Relaxed structures: In2MnZr2S6

One point defect at a time was put into In2MnZr2S6: Zr vacancy; Cu interstitial. The perfect cell has 33 atoms. Its lattice was held, and the atoms relaxed.

A neutral Zr vacancy in In2MnZr2S6 (C2/m), 33-atom cell, spin-polarized, not the ground state, relaxed in r2SCAN:
32
Lattice="1.0961 -5.5699 7.4426 1.0961 5.5699 7.4426 -9.6135 5.5699 -0.0213" pbc="T T T"
Zr -3.35 1.898 0.065
In -4.608 3.644 3.098
In -1.054 -1.662 3.718
In -1.054 1.621 3.718
In -7.628 2.084 4.011
S -0.026 3.457 5.599
S -3.315 1.879 5.773
S -6.478 7.157 5.763
S -6.654 0.169 5.947
S -3.311 5.703 5.973
S -2.995 -1.725 6.172
S -6.464 3.712 6.157
S 0.076 -3.726 6.261
S -0.063 -0.15 6.265
Zr -2.139 3.682 7.121
Zr -8.371 7.468 7.35
Mn -2.136 0.08 7.377
Zr -5.313 1.801 7.428
Mn -5.313 5.634 7.428
Mn -8.49 0.08 7.48
Zr 1.126 -1.888 7.757
S -1.089 1.844 8.617
S -0.95 5.42 8.613
S -4.162 3.712 8.7
S -7.631 9.414 8.685
S -3.972 0.169 8.91
S -7.314 5.703 8.884
S -7.311 1.879 9.084
S -4.148 7.157 9.093
S -0.987 -2.113 9.28
In -2.998 2.084 10.846
In -6.018 3.644 11.759

A neutral Zr vacancy in In2MnZr2S6 (C2/m), 33-atom cell, spin-polarized, not the ground state, relaxed in PBEsol:
32
Lattice="1.0471 -5.4461 7.2687 1.0471 5.4461 7.2687 -9.3871 5.4461 0.0092" pbc="T T T"
Zr -3.302 1.892 0.101
In -4.504 3.557 3.34
In -1.041 -1.754 3.636
In -1.041 1.57 3.636
In -7.416 2.028 3.705
S -0.021 3.428 5.48
S -3.231 1.812 5.627
S -6.228 6.983 5.704
S -6.537 0.168 5.784
S -3.324 5.55 5.823
S 0.022 -3.667 6.044
S -2.994 -1.657 5.97
S -6.28 3.7 6.028
S -0.107 -0.107 6.064
Zr -2.076 3.583 7.022
Mn -2.136 0.095 7.222
Zr -8.167 7.338 7.18
Mn -8.286 0.095 7.327
Zr -5.211 1.692 7.275
Mn -5.211 5.483 7.275
Zr 1.041 -1.864 7.518
S -1.057 1.779 8.496
S -4.142 3.7 8.521
S -0.928 5.339 8.477
S -7.428 9.235 8.58
S -7.098 5.55 8.727
S -3.885 0.168 8.766
S -4.194 6.983 8.846
S -7.191 1.812 8.923
S -1.014 -2.018 9.06
In -3.006 2.028 10.845
In -5.918 3.557 11.21

A neutral Zr vacancy in In2MnZr2S6 (C2/m), 33-atom cell, spin-polarized, not the ground state, relaxed in HSE06:
32
Lattice="1.1057 -5.5782 7.5094 1.1057 5.5782 7.5094 -9.6218 5.5782 -0.0326" pbc="T T T"
In -4.623 3.681 2.836
In -1.051 -1.72 3.749
In -1.051 1.587 3.749
In -7.617 2.123 4.027
S -0.003 3.461 5.665
S -3.332 1.905 5.848
S -6.588 7.093 5.75
S -6.643 0.214 6.002
S -3.209 5.725 5.981
S -6.505 3.725 6.22
S -2.984 -1.761 6.274
S -0.058 -0.184 6.33
S 0.105 -3.709 6.353
Zr -2.142 3.703 7.129
Zr -8.42 7.429 7.437
Mn -8.507 0.062 7.52
Mn -2.11 0.062 7.455
Zr -5.309 1.914 7.488
Mn -5.309 5.658 7.488
Zr -2.198 7.429 7.538
Zr 1.146 -1.875 7.879
S -1.101 1.869 8.655
S -0.938 5.394 8.678
S -7.633 9.395 8.701
S -4.112 3.725 8.756
S -3.975 0.214 8.973
S -7.408 5.725 8.995
S -7.285 1.905 9.127
S -4.03 7.093 9.225
S -0.993 -2.117 9.343
In -3 2.123 10.948
In -5.995 3.681 12.14

A neutral Cu interstitial in In2MnZr2S6 (C2/m), 33-atom cell, spin-polarized, not the ground state, relaxed in r2SCAN:
34
Lattice="1.0961 -5.5699 7.4426 1.0961 5.5699 7.4426 -9.6135 5.5699 -0.0213" pbc="T T T"
Mn 0.01 0 0.074
Zr -3.133 1.823 0.06
In -7.433 1.853 3.718
In -4.269 3.847 3.747
In -0.918 -1.841 3.788
In -0.918 1.841 3.788
Cu -4.002 0 5.744
S -3.132 -2.025 5.877
S -3.132 2.025 5.877
S -6.279 0 5.951
S -6.367 3.704 6.002
S -6.367 7.436 6.002
S 0.082 -3.694 6.052
S 0.035 0 6.107
S 0.082 3.694 6.052
S -3.135 5.57 6.088
Zr -5.282 1.934 7.47
Zr -8.469 3.712 7.488
Zr -2.037 3.747 7.502
Mn -5.27 5.57 7.505
Zr -8.469 7.428 7.488
Zr -5.282 9.206 7.47
Mn -1.893 0 7.681
S -4.14 0 8.783
S -7.364 1.868 8.915
S -7.398 5.57 8.929
S -7.364 9.272 8.915
S -0.968 -1.938 9.008
S -0.968 1.938 9.008
S -4.182 3.662 8.97
S -1.002 5.57 8.972
S -4.182 7.477 8.97
In -3.173 1.723 11.19
In -6.337 3.717 11.161

A neutral Cu interstitial in In2MnZr2S6 (C2/m), 33-atom cell, spin-polarized, not the ground state, relaxed in PBEsol:
34
Lattice="1.0471 -5.4461 7.2687 1.0471 5.4461 7.2687 -9.3871 5.4461 0.0092" pbc="T T T"
Zr -3.062 1.77 0.056
Mn -9.351 5.446 0.058
In -4.265 3.788 3.638
In -0.908 -1.802 3.722
In -0.908 1.802 3.722
In -7.266 1.851 3.671
S -3.114 2.071 5.625
S -6.177 0 5.779
Cu -3.808 0 5.848
S -6.269 3.699 5.845
S -6.269 7.193 5.845
S 0.079 -3.626 5.874
S -0.036 0 5.937
S 0.079 3.626 5.874
S -3.123 5.446 5.911
Zr -5.208 1.939 7.272
Zr -2.015 3.677 7.325
Zr -5.208 8.954 7.272
Zr -8.314 3.639 7.376
Mn -5.179 5.446 7.363
Zr -8.314 7.253 7.376
Mn -1.706 0 7.608
S -3.954 0 8.461
S -7.213 1.794 8.771
S -4.122 3.614 8.809
S -7.213 5.446 8.825
S -0.935 5.446 8.791
S -4.122 7.278 8.809
S -7.213 9.098 8.771
S -0.988 -1.901 8.894
S -0.988 1.901 8.894
In -3.218 1.658 10.907
In -6.219 3.595 10.94
S -2.067 3.375 12.894

A neutral Cu interstitial in In2MnZr2S6 (C2/m), 33-atom cell, spin-polarized, not the ground state, relaxed in HSE06:
34
Lattice="1.1057 -5.5782 7.5094 1.1057 5.5782 7.5094 -9.6218 5.5782 -0.0326" pbc="T T T"
Mn 0.01 0 0.078
Zr -3.135 1.827 0.056
In -7.433 1.843 3.742
In -0.916 -1.83 3.815
In -0.916 1.83 3.815
In -4.259 3.849 3.771
Cu -4.023 0 5.739
S -3.131 -2.029 5.964
S -6.298 0 6.039
S -3.131 2.029 5.964
S 0.08 -3.676 6.122
S -6.365 3.683 6.065
S 0.08 3.676 6.122
S -6.365 7.473 6.065
S 0.078 0 6.172
S -3.11 5.578 6.153
Zr -5.268 1.93 7.536
Zr -8.462 3.714 7.544
Zr -8.462 7.443 7.544
Zr -5.268 9.226 7.536
Zr -2.03 3.752 7.565
Mn -5.262 5.578 7.563
Mn -1.908 0 7.723
S -4.156 0 8.862
S -7.355 1.892 8.974
S -4.166 3.651 9.029
S -7.414 5.578 8.977
S -1.021 5.578 9.035
S -4.166 7.505 9.029
S -7.355 9.264 8.974
S -0.948 -1.959 9.061
S -0.948 1.959 9.061
In -3.154 1.729 11.281
In -6.328 3.735 11.252
